Relaxed structures: ZnAl2GeN4

In ZnAl2GeN4, one Ge atom in 5 was replaced by B, Si or Bi. All runs used one cell of 40 atoms, in which the atoms and the lattice relaxed.

ZnAl2GeN4 (I-42m), relaxed in r2SCANh:
{"group": "I-42m", "cell": {"a": 4.453, "c": 8.704}, "sites": [["Al", "4d", 0, 0.5, 0.25], ["Ge", "2b", 0, 0, 0.5], ["N", "8i", 0.2331, 0.2331, 0.3694], ["Zn", "2a", 0, 0, 0]]}

B substituting for Ge in ZnAl2GeN4 (I-42m), 1 in 5, spin-polarized, relaxed in r2SCAN:
{"group": "I-4", "cell": {"a": 9.908, "c": 8.619}, "sites": [["Al", "2c", 0, 0.5, 0.25], ["Al", "2d", 0, 0.5, 0.75], ["Al", "8g", 0.0974, 0.196, 0.7419], ["Al", "8g", 0.0995, 0.1955, 0.2574], ["B", "2b", 0, 0, 0.5], ["Ge", "8g", 0.0977, 0.7018, 0.0012], ["N", "8g", 0.0404, 0.8773, 0.3839], ["N", "8g", 0.0425, 0.3442, 0.1343], ["N", "8g", 0.0525, 0.8406, 0.868], ["N", "8g", 0.0592, 0.3538, 0.6273], ["N", "8g", 0.2379, 0.7498, 0.1328], ["Zn", "2a", 0, 0, 0], ["Zn", "8g", 0.1009, 0.7042, 0.4983]]}

B substituting for Ge in ZnAl2GeN4 (I-42m), 1 in 5, spin-polarized, relaxed in PBEsol:
{"group": "I-4", "cell": {"a": 9.909, "c": 8.621}, "sites": [["Al", "2c", 0, 0.5, 0.25], ["Al", "2d", 0, 0.5, 0.75], ["Al", "8g", 0.0977, 0.1955, 0.7411], ["Al", "8g", 0.0991, 0.1953, 0.2583], ["B", "2b", 0, 0, 0.5], ["Ge", "8g", 0.0975, 0.702, 0.0012], ["N", "8g", 0.0404, 0.8771, 0.3855], ["N", "8g", 0.0434, 0.3442, 0.1341], ["N", "8g", 0.0522, 0.8414, 0.8681], ["N", "8g", 0.0587, 0.3537, 0.6267], ["N", "8g", 0.2383, 0.7502, 0.1325], ["Zn", "2a", 0, 0, 0], ["Zn", "8g", 0.1009, 0.7044, 0.4979]]}

B substituting for Ge in ZnAl2GeN4 (I-42m), 1 in 5, spin-polarized, relaxed in r2SCANh:
{"group": "I-4", "cell": {"a": 9.889, "c": 8.602}, "sites": [["Al", "2c", 0, 0.5, 0.25], ["Al", "2d", 0, 0.5, 0.75], ["Al", "8g", 0.0972, 0.1962, 0.7421], ["Al", "8g", 0.0996, 0.1955, 0.2571], ["B", "2b", 0, 0, 0.5], ["Ge", "8g", 0.0978, 0.7016, 0.0013], ["N", "8g", 0.0404, 0.8777, 0.3834], ["N", "8g", 0.0423, 0.3441, 0.1343], ["N", "8g", 0.0526, 0.8403, 0.8683], ["N", "8g", 0.0593, 0.3539, 0.6271], ["N", "8g", 0.2377, 0.7496, 0.1329], ["Zn", "2a", 0, 0, 0], ["Zn", "8g", 0.101, 0.7039, 0.4985]]}

B substituting for Ge in ZnAl2GeN4 (I-42m), 1 in 5, spin-polarized, relaxed in HSE06:
{"group": "I-4", "cell": {"a": 9.909, "c": 8.615}, "sites": [["Al", "2c", 0, 0.5, 0.25], ["Al", "2d", 0, 0.5, 0.75], ["Al", "8g", 0.097, 0.1962, 0.742], ["Al", "8g", 0.0997, 0.1954, 0.2571], ["B", "2b", 0, 0, 0.5], ["Ge", "8g", 0.0979, 0.7016, 0.0015], ["N", "8g", 0.0402, 0.8786, 0.3834], ["N", "8g", 0.042, 0.344, 0.1345], ["N", "8g", 0.0527, 0.84, 0.8684], ["N", "8g", 0.0595, 0.354, 0.6271], ["N", "8g", 0.2375, 0.7496, 0.1331], ["Zn", "2a", 0, 0, 0], ["Zn", "8g", 0.1011, 0.7037, 0.4987]]}

Si substituting for Ge in ZnAl2GeN4 (I-42m), 1 in 5, relaxed in r2SCAN:
{"group": "I-4", "cell": {"a": 9.952, "c": 8.68}, "sites": [["Al", "2c", 0, 0.5, 0.25], ["Al", "2d", 0, 0.5, 0.75], ["Al", "8g", 0.0993, 0.1985, 0.7469], ["Al", "8g", 0.0997, 0.1986, 0.2528], ["Ge", "8g", 0.099, 0.7008, 0.0002], ["N", "8g", 0.0409, 0.3457, 0.132], ["N", "8g", 0.0442, 0.8667, 0.3766], ["N", "8g", 0.0529, 0.8405, 0.8684], ["N", "8g", 0.06, 0.3536, 0.6297], ["N", "8g", 0.2388, 0.7479, 0.1318], ["Si", "2b", 0, 0, 0.5], ["Zn", "2a", 0, 0, 0], ["Zn", "8g", 0.1005, 0.7012, 0.5]]}

Si substituting for Ge in ZnAl2GeN4 (I-42m), 1 in 5, relaxed in PBEsol:
{"group": "I-4", "cell": {"a": 9.954, "c": 8.69}, "sites": [["Al", "2c", 0, 0.5, 0.25], ["Al", "2d", 0, 0.5, 0.75], ["Al", "8g", 0.0994, 0.1984, 0.7469], ["Al", "8g", 0.0997, 0.1985, 0.2528], ["Ge", "8g", 0.099, 0.7008, 0.0002], ["N", "8g", 0.0416, 0.3459, 0.1316], ["N", "8g", 0.0443, 0.8662, 0.3769], ["N", "8g", 0.0527, 0.8411, 0.8688], ["N", "8g", 0.0594, 0.3534, 0.6293], ["N", "8g", 0.2393, 0.7481, 0.1313], ["Si", "2b", 0, 0, 0.5], ["Zn", "2a", 0, 0, 0], ["Zn", "8g", 0.1004, 0.7013, 0.5]]}

Si substituting for Ge in ZnAl2GeN4 (I-42m), 1 in 5, relaxed in r2SCANh:
{"group": "I-4", "cell": {"a": 9.933, "c": 8.66}, "sites": [["Al", "2c", 0, 0.5, 0.25], ["Al", "2d", 0, 0.5, 0.75], ["Al", "8g", 0.0993, 0.1985, 0.747], ["Al", "8g", 0.0998, 0.1986, 0.2527], ["Ge", "8g", 0.0991, 0.7008, 0.0002], ["N", "8g", 0.0407, 0.3456, 0.1319], ["N", "8g", 0.0442, 0.8667, 0.3765], ["N", "8g", 0.053, 0.8403, 0.8685], ["N", "8g", 0.0602, 0.3537, 0.6296], ["N", "8g", 0.2386, 0.7478, 0.1317], ["Si", "2b", 0, 0, 0.5], ["Zn", "2a", 0, 0, 0], ["Zn", "8g", 0.1005, 0.7012, 0.5]]}

Si substituting for Ge in ZnAl2GeN4 (I-42m), 1 in 5, relaxed in HSE06:
{"group": "I-4", "cell": {"a": 9.953, "c": 8.673}, "sites": [["Al", "2c", 0, 0.5, 0.25], ["Al", "2d", 0, 0.5, 0.75], ["Al", "8g", 0.0992, 0.1985, 0.7469], ["Al", "8g", 0.0998, 0.1985, 0.2528], ["Ge", "8g", 0.099, 0.7008, 0.0003], ["N", "8g", 0.0406, 0.3455, 0.132], ["N", "8g", 0.0441, 0.8669, 0.3765], ["N", "8g", 0.0531, 0.8401, 0.8685], ["N", "8g", 0.0604, 0.3537, 0.6296], ["N", "8g", 0.2384, 0.7478, 0.1318], ["Si", "2b", 0, 0, 0.5], ["Zn", "2a", 0, 0, 0], ["Zn", "8g", 0.1005, 0.7012, 0.5]]}

Bi substituting for Ge in ZnAl2GeN4 (I-42m), 1 in 5, spin-polarized, relaxed in r2SCAN:
{"group": "I-4", "cell": {"a": 10.042, "c": 8.887}, "sites": [["Al", "2c", 0, 0.5, 0.25], ["Al", "2d", 0, 0.5, 0.75], ["Al", "8g", 0.1004, 0.2047, 0.2414], ["Al", "8g", 0.1029, 0.2047, 0.7599], ["Bi", "2b", 0, 0, 0.5], ["Ge", "8g", 0.1029, 0.6976, 0.9992], ["N", "8g", 0.0378, 0.3505, 0.1255], ["N", "8g", 0.0544, 0.8387, 0.872], ["N", "8g", 0.0546, 0.8394, 0.346], ["N", "8g", 0.0602, 0.3522, 0.6339], ["N", "8g", 0.242, 0.255, 0.3737], ["Zn", "2a", 0, 0, 0], ["Zn", "8g", 0.0976, 0.6973, 0.4997]]}

Bi substituting for Ge in ZnAl2GeN4 (I-42m), 1 in 5, spin-polarized, relaxed in PBEsol:
{"group": "I-4", "cell": {"a": 10.046, "c": 8.886}, "sites": [["Al", "2c", 0, 0.5, 0.25], ["Al", "2d", 0, 0.5, 0.75], ["Al", "8g", 0.1006, 0.2046, 0.2414], ["Al", "8g", 0.1027, 0.2047, 0.7599], ["Bi", "2b", 0, 0, 0.5], ["Ge", "8g", 0.1029, 0.6977, 0.9992], ["N", "8g", 0.0382, 0.3506, 0.1252], ["N", "8g", 0.0542, 0.8393, 0.8723], ["N", "8g", 0.0548, 0.8388, 0.3469], ["N", "8g", 0.0597, 0.352, 0.6335], ["N", "8g", 0.2423, 0.2544, 0.374], ["Zn", "2a", 0, 0, 0], ["Zn", "8g", 0.0976, 0.6972, 0.5]]}

Bi substituting for Ge in ZnAl2GeN4 (I-42m), 1 in 5, spin-polarized, relaxed in r2SCANh:
{"group": "I-4", "cell": {"a": 10.021, "c": 8.866}, "sites": [["Al", "2c", 0, 0.5, 0.25], ["Al", "2d", 0, 0.5, 0.75], ["Al", "8g", 0.1004, 0.2047, 0.2414], ["Al", "8g", 0.1029, 0.2047, 0.7599], ["Bi", "2b", 0, 0, 0.5], ["Ge", "8g", 0.1029, 0.6976, 0.9992], ["N", "8g", 0.0375, 0.3504, 0.1254], ["N", "8g", 0.0545, 0.8385, 0.8721], ["N", "8g", 0.0545, 0.8399, 0.3463], ["N", "8g", 0.0604, 0.3523, 0.6338], ["N", "8g", 0.242, 0.2552, 0.3738], ["Zn", "2a", 0, 0, 0], ["Zn", "8g", 0.0976, 0.6972, 0.4997]]}

Bi substituting for Ge in ZnAl2GeN4 (I-42m), 1 in 5, spin-polarized, relaxed in HSE06:
{"group": "I-4", "cell": {"a": 10.041, "c": 8.877}, "sites": [["Al", "2c", 0, 0.5, 0.25], ["Al", "2d", 0, 0.5, 0.75], ["Al", "8g", 0.1004, 0.2046, 0.2415], ["Al", "8g", 0.1029, 0.2046, 0.7597], ["Bi", "2b", 0, 0, 0.5], ["Ge", "8g", 0.1028, 0.6977, 0.9992], ["N", "8g", 0.0374, 0.3503, 0.1256], ["N", "8g", 0.0542, 0.8406, 0.3466], ["N", "8g", 0.0545, 0.8383, 0.872], ["N", "8g", 0.0606, 0.3523, 0.6338], ["N", "8g", 0.242, 0.2555, 0.3737], ["Zn", "2a", 0, 0, 0], ["Zn", "8g", 0.0977, 0.6972, 0.4997]]}
